Monoclinic Hg4STe3 from first principles

Hg4STe3 was modelled from Pb4STe3 (C2/m; itself made from PbTe by substitution) by replacing Pb by Sn, then replacing Sn by Hg.

How was it computed?
Structure relaxed by PBEsol in our DFT code. Relaxed separately: the hybrid HSE06 (our DFT code) and the machine-learned potential MACE-MPA-0.

Computing times, on virtual CPUs of a shared Intel Xeon server
Method | k-points | One run
PBEsol (our DFT code) | 9×9×5 | 5.1 min on 2 CPUs
mBEEF (VASP) | 9×9×5 | not given
r2SCAN (our DFT code) | 9×9×5 | 2.8 min on 2 CPUs
HSE03 (our DFT code) | 9×9×5 | 2 min on 16 CPUs
HSE06 (our DFT code) | 9×9×5 | 3 min on 16 CPUs
MACE-MPA-0 | n/a | under 1 s on 1 CPU
One run is the wall time to compute the 8-atom cell from scratch, at fixed geometry with those k-points, plus any analysis of its bands, orbitals and charges, which differs between methods.

A machine-learned potential finds that this structure, once disturbed, distorts and gains at least 88 meV per atom. The formation energy's elemental references include the S8 molecule. HSE06 tends to make a metal's bands too wide and its moments too large, so a GGA is often nearer to measurement. The density of states is a broadened average over interpolated bands, and can be 20% or more from the value at the Fermi level itself.

What does the calculation predict?
Property | Method and value
Formation energy (eV/atom) | PBEsol gives −0.055, HSE06 gives −0.037, MACE-MPA-0 gives −0.021
Volume per atom (Å³) | PBEsol gives 25.42, HSE06 gives 26.50, MACE-MPA-0 gives 27.85
Bulk modulus (GPa) | MACE-MPA-0 gives 41
Density of states at E_F (states/eV per atom) | PBEsol gives 0.50, HSE06 gives 0.40

It has no band gap in PBEsol. It has none in HSE03 or HSE06 either.

What is known of its stability?
At 0 K, MACE-MPA-0 finds it unstable, with imaginary vibration at the zone centre (down to 64i cm⁻¹).

Where are the atoms?
data_Hg4STe3
_symmetry_space_group_name_H-M 'C2/m'
_symmetry_Int_Tables_number 12
_cell_length_a 13.837
_cell_length_b 4.14
_cell_length_c 7.209
_cell_angle_alpha 90
_cell_angle_beta 99.96
_cell_angle_gamma 90
loop_
_atom_site_label
_atom_site_fract_x
_atom_site_fract_y
_atom_site_fract_z
S1 0 0 0.5
Te1 0.2507 0 0.2575
Te2 0 0.5 0
Hg1 0.1234 0 0.8565
Hg2 0.3868 0 0.6111